Cubic BaAuGa from first principles

The starting structure is a calculated one from the Materials Cloud three-dimensional crystals database, as copied in the data set Massive Atomic Diversity.

r2SCAN: meta-GGA DFT (our DFT code), gave the structure
HSE06: hybrid DFT (our DFT code), at the r2SCAN geometry
PBEsol: plane-wave DFT (our DFT code), relaxed for itself

Computing times, on virtual CPUs of a shared AMD EPYC server
Method | k-points | One run
r2SCAN (our DFT code) | 5×5×5 | 98 s on 1 CPU
r2SCAN (VASP) | 5×5×5 | not given
PBEsol (our DFT code) | 5×5×5 | 65 s on 1 CPU
r2SCAN+SOC (our DFT code) | 5×5×5 | 2 min on 2 CPUs
HSE06 (our DFT code) | 5×5×5 | 3.3 min on 8 CPUs
HISS (our DFT code) | 5×5×5 | 1.8 min on 8 CPUs
One run is the wall time to compute the 12-atom cell from scratch, at fixed geometry with those k-points, plus any analysis of its bands, orbitals and charges, which differs between methods.

HSE06 tends to make a metal's bands too wide and its moments too large, so a GGA is often nearer to measurement. The density of states is a broadened average over interpolated bands, and can be 20% or more from the value at the Fermi level itself.

data_BaAuGa
_symmetry_space_group_name_H-M 'P213'
_symmetry_Int_Tables_number 198
_cell_length_a 6.971
_cell_length_b 6.971
_cell_length_c 6.971
_cell_angle_alpha 90
_cell_angle_beta 90
_cell_angle_gamma 90
loop_
_atom_site_label
_atom_site_fract_x
_atom_site_fract_y
_atom_site_fract_z
Ga1 0.4118 0.4118 0.4118
Ba1 0.113 0.113 0.113
Au1 0.164 0.336 0.664

At 0 K, PBEsol finds no imaginary vibration at the zone centre.

Property | Method and value
Formation energy (eV/atom) | r2SCAN gives −0.741, PBEsol gives −0.658
Volume per atom (Å³) | r2SCAN gives 28.23, PBEsol gives 27.40
Bulk modulus (GPa) | PBEsol gives 52
Density of states within 0.4 eV of E_F (states/eV per atom) | r2SCAN gives 0.37, HSE06 gives 0.31, PBEsol gives 0.41
Shear modulus (GPa) | PBEsol gives 16

It has no band gap in r2SCAN. It has none in HSE06 or HISS either.

The measured lattice constant a is 6.9349 Å (quoted by Matar et al., 2017; one of 2 reports), while r2SCAN gives 6.971 Å. The measured volume per atom is 27.79 Å³ (quoted by Matar et al., 2017; one of 2 reports), while r2SCAN gives 28.23 Å³.